Computed properties of Co2CuAg3Al4 (Amm2)

This crystal was modelled from CoCu2Al2 (I4/mmm; itself made from Al by substitution) by replacing 75% of the Cu by Ag in an ordered pattern.

Method
Structure relaxed by PBEsol in the program VASP. Relaxed separately: the machine-learned potential SevenNet-0 and r2SCAN (VASP).

Computing times, on virtual CPUs of a shared Intel Xeon server
Method | k-points | One run
PBEsol (VASP) | 8×8×8 | not given
r2SCAN (VASP) | 8×8×8 | not given
SevenNet-0 | n/a | under 1 s on 1 CPU
PBEsol+DMFT (w2dynamics) | 10×10×10 | 11 min on 16 CPUs
One run is the wall time to compute the 10-atom cell from scratch, at fixed geometry with those k-points, plus any analysis of its bands, orbitals and charges, which differs between methods. DMFT's k-points and times are for primitive cells, which can have fewer atoms, and one run covers its bands and all the iterations of its loop.

A machine-learned potential finds that this structure, once disturbed, distorts and gains at least 6 meV per atom. The density of states is a broadened average over interpolated bands, and can be 20% or more from the value at the Fermi level itself. Bulk Co2CuAg3Al4 was computed with parallel spins. At its relaxed geometry under PBEsol, one antiparallel start ends about 215 meV per magnetic atom higher, and no other order was tried. The k-mesh alone can make changes of about 3% in the density of states, so its trend here is hardly resolved.

Structure
The crystal is orthorhombic (Amm2). Its primitive cell in extended XYZ format, in Å:
10
Lattice="-2.7468 2.7468 0 -2.7486 -2.7486 0 -1.3743 -1.3743 9.6265" pbc="T T T"
Al -4.122 -1.375 3.817
Al -1.374 -1.374 3.835
Al -2.749 -2.749 5.927
Al -2.748 -0.001 5.928
Co -2.749 -2.749 9.534
Co -2.748 -0.001 9.535
Ag -2.749 -2.749 1.801
Ag -2.748 -0.001 1.8
Ag -4.122 -1.375 7.764
Cu -1.374 -1.374 7.818

Properties
Method | Formation energy (eV/atom) | Spin moment per atom (μB) | Volume per atom (Å³) | Density of states within 0.4 eV of E_F (states/eV per atom)
PBEsol | 0.172 | 0.33 | 14.54 | 0.78
SevenNet-0 | 0.141 | n/a | 15.05 | n/a
r2SCAN | 0.158 | 0.38 | 14.94 | 0.44

It has no band gap in PBEsol, and the states at the Fermi level are mainly Co d. Dynamical mean-field theory (PBEsol+DMFT in w2dynamics; U = 7.3 eV and J = 0.88 eV on Co d) describes the paramagnet at 600 K. Such results depend on U and J. The paramagnet is a metal whose quasiparticles are damped, so its mass enhancement is rough. It has a mass enhancement of 6.9 and unscreened d moments of up to 1.7 μB.

Stability
At 0 K, SevenNet-0 finds it unstable, with imaginary vibration at the zone centre (down to 89i cm⁻¹). In PBEsol it is unstable against its elements.